Relaxed structures: AgCuHgSiS4

In AgCuHgSiS4, every Hg atom was replaced by Mg or Zn. Each began in the structure of AgCuHgSiS4, and the atoms and the lattice relaxed within its symmetry.

AgCuMgSiS4 (I-4), relaxed in PBEsol (VASP):
{"group": "I-4", "cell": {"a": 5.467, "c": 10.487}, "sites": [["Ag", "2a", 0, 0, 0], ["Cu", "2b", 0, 0, 0.5], ["Mg", "2d", 0, 0.5, 0.75], ["S", "8g", 0.2077, 0.2591, 0.3699], ["Si", "2c", 0, 0.5, 0.25]]}

AgCuMgSiS4 (I-4), relaxed in r2SCAN (VASP):
{"group": "I-4", "cell": {"a": 5.474, "c": 10.675}, "sites": [["Ag", "2a", 0, 0, 0], ["Cu", "2b", 0, 0, 0.5], ["Mg", "2d", 0, 0.5, 0.75], ["S", "8g", 0.2063, 0.2586, 0.3672], ["Si", "2c", 0, 0.5, 0.25]]}

AgCuZnSiS4 (I-4), relaxed in PBEsol (VASP):
{"group": "I-4", "cell": {"a": 5.267, "c": 10.87}, "sites": [["Ag", "2a", 0, 0, 0], ["Cu", "2b", 0, 0, 0.5], ["S", "8g", 0.2172, 0.25, 0.3663], ["Si", "2c", 0, 0.5, 0.25], ["Zn", "2d", 0, 0.5, 0.75]]}
